Relaxed structures: ZnSnO3

Films of ZnSnO3 were cut with (0001) or (10-11) faces. Each has the bulk's composition, and bare surfaces. Indices refer to the conventional cell of the ordered crystal (R-3). The in-plane lattice was held at the bulk's, and all atoms relaxed.

ZnSnO3 (R-3), relaxed in PBE (GPAW):
{"group": "R-3", "cell": {"a": 5.361, "c": 14.256}, "sites": [["O", "18f", 0.0084, 0.702, 0.752], ["Sn", "6c", 0, 0, 0.1502], ["Zn", "6c", 0, 0, 0.3655]]}

The (0001) surface of ZnSnO3 (R-3), 9.5 Å film, relaxed in PBE (GPAW):
20
Lattice="5.3611 0 0 -2.6805 4.6428 0 0 0 21.5802" pbc="T T F"
Zn 0 3.095 7.079
O 1.784 0.131 7.242
O 4.355 1.48 7.242
O 1.902 3.032 7.242
Sn 0 0 8.226
Sn 2.681 1.548 8.515
O 3.706 0.047 9.551
O 0.868 1.41 9.551
O 3.468 3.186 9.551
Zn 0 3.095 10.335
Zn 0 0 11.245
O -0.868 1.685 12.029
O 1.655 3.049 12.029
O -0.787 4.552 12.029
Sn 2.681 1.548 13.065
Sn 0 3.095 13.354
O 3.459 0.063 14.338
O 1.006 1.615 14.338
O 3.577 2.964 14.338
Zn 0 0 14.502

The (10-11) surface of ZnSnO3 (R-3), 8.9 Å film, relaxed in PBE (GPAW):
20
Lattice="5.3611 0 0 -2.6805 4.9977 0 0 0 21.4064" pbc="T T F"
O 0.992 3.537 6.33
Sn 2.599 2.831 7.112
O 3.915 1.373 7.226
Zn 0.188 4.673 7.749
O -1.787 4.313 8.158
Zn -0.174 1.418 8.917
O 1.718 2.152 8.852
O 1.125 4.833 9.606
Sn 2.673 3.492 10.099
O -0.864 2.673 10.408
O 0.864 0.204 10.999
Sn 0.007 4.383 11.307
O 1.556 3.042 11.8
Zn 0.174 1.459 12.489
O 3.643 0.725 12.554
O -0.893 3.562 13.249
Zn 2.492 3.202 13.658
O 1.447 1.504 14.18
Sn 2.762 0.047 14.295
O 1.689 4.338 15.076
